Relaxed structures: InP

In InP, one P atom in 16 was replaced by As, Se or Sb. All runs used one cell of 32 atoms, in which the atoms and the lattice relaxed.

As substituting for P in InP (F-43m), 1 in 16, relaxed in PBE (VASP):
{"group": "I-43m", "cell": {"a": 11.945}, "sites": [["As", "2a", 0, 0, 0], ["In", "8c", 0.1281, 0.1281, 0.8719], ["In", "24g", 0.1245, 0.1245, 0.375], ["P", "6b", 0, 0, 0.5], ["P", "24g", 0.0001, 0.251, 0.251]]}

Se substituting for P in InP (F-43m), 1 in 16, relaxed in PBE (VASP):
{"group": "I-43m", "cell": {"a": 11.999}, "sites": [["In", "8c", 0.1329, 0.1329, 0.8671], ["In", "24g", 0.1242, 0.3757, 0.6243], ["P", "6b", 0, 0, 0.5], ["P", "24g", 0.0013, 0.2512, 0.2512], ["Se", "2a", 0, 0, 0]]}

Sb substituting for P in InP (F-43m), 1 in 16, relaxed in PBE (VASP):
{"group": "I-43m", "cell": {"a": 11.983}, "sites": [["In", "8c", 0.1341, 0.1341, 0.8659], ["In", "24g", 0.1235, 0.1235, 0.375], ["P", "6b", 0, 0, 0.5], ["P", "24g", 0, 0.2527, 0.7473], ["Sb", "2a", 0, 0, 0]]}
